Trigonal Ag2CdGeO4 from first principles

The starting structure is that of NaFeO2 (P6_3/mmc), with Fe replaced by equal parts of Cd and Ge and Na replaced by Ag in one ordered arrangement.

We optimised the atoms and lattice with plane-wave PBE+D3(BJ) in GPAW, keeping the symmetry.

Computing times, on virtual CPUs of a shared server
Method | k-points | One run
PBE+D3(BJ) (GPAW) | 15×15×3 | 2 min on 6 CPUs
r2SCAN (VASP) | 15×15×3 | not given
One run is the wall time to compute the 8-atom cell from scratch, at fixed geometry with those k-points, plus any analysis of its bands, orbitals and charges, which differs between methods.

A machine-learned potential finds that this structure, once disturbed, distorts and gains at least 25 meV per atom. The density of states is a broadened average over interpolated bands, and can be 20% or more from the value at the Fermi level itself.

Method | Formation energy (eV/atom) | Volume per atom (Å³) | Density of states at E_F (states/eV per atom)
PBE+D3(BJ) | −0.634 | 12.95 | 0.34

It has no band gap in PBE+D3(BJ).

The crystal is trigonal (P-3m1). Its primitive cell in JSON:
{"lattice_angstrom": [[3.077, 0.0, 0.0], [-1.5385, 2.6648, 0.0], [0.0, 0.0, 12.6301]], "species": ["O", "O", "O", "O", "Ge", "Ag", "Ag", "Cd"], "fractional": [[0.6667, 0.3333, 0.9257], [0.3333, 0.6667, 0.0743], [0.3333, 0.6667, 0.3866], [0.6667, 0.3333, 0.6134], [0.0, 0.0, 0.0], [0.3333, 0.6667, 0.7344], [0.6667, 0.3333, 0.2656], [0.0, 0.0, 0.5]]}